Relaxed structures: Ni7Ge

In Ni7Ge, every Ge atom was replaced by Si or Sn. Each began in the structure of Ni7Ge, and the atoms and the lattice relaxed within its symmetry.

Ni7Ge (P-6m2), spin-polarized, relaxed in LDA (our DFT code):
{"group": "P-6m2", "cell": {"a": 4.884, "c": 4.0}, "sites": [["Ge", "1b", 0, 0, 0.5], ["Ni", "1e", "2/3", "1/3", 0], ["Ni", "3j", 0.169, 0.3381, 0], ["Ni", "3k", 0.5013, 0.0025, 0.5]]}

Ni7Ge (P-6m2), spin-polarized, relaxed in HISS (our DFT code) (doubtful):
{"group": "P-6m2", "cell": {"a": 5.205, "c": 4.03}, "sites": [["Ge", "1b", 0, 0, 0.5], ["Ni", "1e", "2/3", "1/3", 0], ["Ni", "3j", 0.1612, 0.3223, 0], ["Ni", "3k", 0.5043, 0.0086, 0.5]]}

Ni7Si (P-6m2), spin-polarized, relaxed in LDA (our DFT code):
{"group": "P-6m2", "cell": {"a": 4.842, "c": 3.961}, "sites": [["Ni", "1e", "2/3", "1/3", 0], ["Ni", "3j", 0.1669, 0.3338, 0], ["Ni", "3k", 0.5011, 0.0023, 0.5], ["Si", "1b", 0, 0, 0.5]]}

Ni7Si (P-6m2), spin-polarized, relaxed in r2SCAN (our DFT code) (doubtful):
{"group": "P-6m2", "cell": {"a": 4.905, "c": 4.029}, "sites": [["Ni", "1e", "2/3", "1/3", 0], ["Ni", "3j", 0.1673, 0.3347, 0], ["Ni", "3k", 0.501, 0.002, 0.5], ["Si", "1b", 0, 0, 0.5]]}

Ni7Si (P-6m2), spin-polarized, relaxed in HSE06 (our DFT code) (doubtful):
{"group": "P-6m2", "cell": {"a": 5.025, "c": 4.004}, "sites": [["Ni", "1e", "2/3", "1/3", 0], ["Ni", "3j", 0.1652, 0.3304, 0], ["Ni", "3k", 0.0063, 0.5031, 0.5], ["Si", "1b", 0, 0, 0.5]]}

Ni7Sn (P-6m2), spin-polarized, relaxed in PBEsol (VASP):
{"group": "P-6m2", "cell": {"a": 5.072, "c": 4.115}, "sites": [["Ni", "1e", "2/3", "1/3", 0], ["Ni", "3j", 0.1753, 0.3506, 0], ["Ni", "3k", 0.5019, 0.0038, 0.5], ["Sn", "1b", 0, 0, 0.5]]}

Ni7Sn (P-6m2), spin-polarized, relaxed in LDA (our DFT code):
{"group": "P-6m2", "cell": {"a": 5.014, "c": 4.068}, "sites": [["Ni", "1e", "2/3", "1/3", 0], ["Ni", "3j", 0.1752, 0.3505, 0], ["Ni", "3k", 0.502, 0.0041, 0.5], ["Sn", "1b", 0, 0, 0.5]]}

Ni7Sn (P-6m2), spin-polarized, relaxed in HSE06 (our DFT code) (doubtful):
{"group": "P-6m2", "cell": {"a": 5.272, "c": 4.137}, "sites": [["Ni", "1e", "2/3", "1/3", 0], ["Ni", "3j", 0.1735, 0.3469, 0], ["Ni", "3k", 0.506, 0.012, 0.5], ["Sn", "1b", 0, 0, 0.5]]}

Ni7Sn (P-6m2), held on the lattice of Ni7Ge, spin-polarized, relaxed in PBEsol (VASP):
{"group": "P-6m2", "cell": {"a": 4.939, "c": 4.044}, "sites": [["Ni", "1e", "2/3", "1/3", 0], ["Ni", "3j", 0.1743, 0.3486, 0], ["Ni", "3k", 0.5017, 0.0034, 0.5], ["Sn", "1b", 0, 0, 0.5]]}

Ni7Sn (P-6m2), held on the lattice of Ni7Ge, spin-polarized, relaxed in LDA (our DFT code):
{"group": "P-6m2", "cell": {"a": 4.884, "c": 4.0}, "sites": [["Ni", "1e", "2/3", "1/3", 0], ["Ni", "3j", 0.1742, 0.3485, 0], ["Ni", "3k", 0.5018, 0.0035, 0.5], ["Sn", "1b", 0, 0, 0.5]]}

Ni7Sn (P-6m2), held on the lattice of Ni7Ge, spin-polarized, relaxed in r2SCAN (our DFT code) (doubtful):
{"group": "P-6m2", "cell": {"a": 4.953, "c": 4.073}, "sites": [["Ni", "1e", "2/3", "1/3", 0], ["Ni", "3j", 0.1746, 0.3493, 0], ["Ni", "3k", 0.5014, 0.0027, 0.5], ["Sn", "1b", 0, 0, 0.5]]}

Ni7Sn (P-6m2), held on the lattice of Ni7Ge, spin-polarized, relaxed in HSE06 (our DFT code) (doubtful):
{"group": "P-6m2", "cell": {"a": 5.137, "c": 4.055}, "sites": [["Ni", "1e", "2/3", "1/3", 0], ["Ni", "3j", 0.1743, 0.3486, 0], ["Ni", "3k", 0.006, 0.503, 0.5], ["Sn", "1b", 0, 0, 0.5]]}
